Relaxed structures: NaYF4

Hydrostatic pressure was applied to NaYF4. The atoms and the lattice relaxed at each pressure.

NaYF4 (R-3m), relaxed in LDA (VASP):
{"group": "R-3m", "cell": {"a": 3.833, "c": 18.219}, "sites": [["F", "6c", 0, 0, 0.1371], ["F", "6c", 0, 0, 0.3838], ["Na", "3a", 0, 0, 0], ["Y", "3b", 0, 0, 0.5]]}

NaYF4 (R-3m), at 2.5 GPa, relaxed in LDA (VASP):
{"group": "R-3m", "cell": {"a": 3.806, "c": 17.802}, "sites": [["F", "6c", 0, 0, 0.1358], ["F", "6c", 0, 0, 0.3816], ["Na", "3a", 0, 0, 0], ["Y", "3b", 0, 0, 0.5]]}

NaYF4 (R-3m), at 5 GPa, relaxed in LDA (VASP):
{"group": "R-3m", "cell": {"a": 3.783, "c": 17.47}, "sites": [["F", "6c", 0, 0, 0.1349], ["F", "6c", 0, 0, 0.3799], ["Na", "3a", 0, 0, 0], ["Y", "3b", 0, 0, 0.5]]}

NaYF4 (R-3m), at 7.5 GPa, relaxed in LDA (VASP):
{"group": "R-3m", "cell": {"a": 3.763, "c": 17.191}, "sites": [["F", "6c", 0, 0, 0.1343], ["F", "6c", 0, 0, 0.3784], ["Na", "3a", 0, 0, 0], ["Y", "3b", 0, 0, 0.5]]}
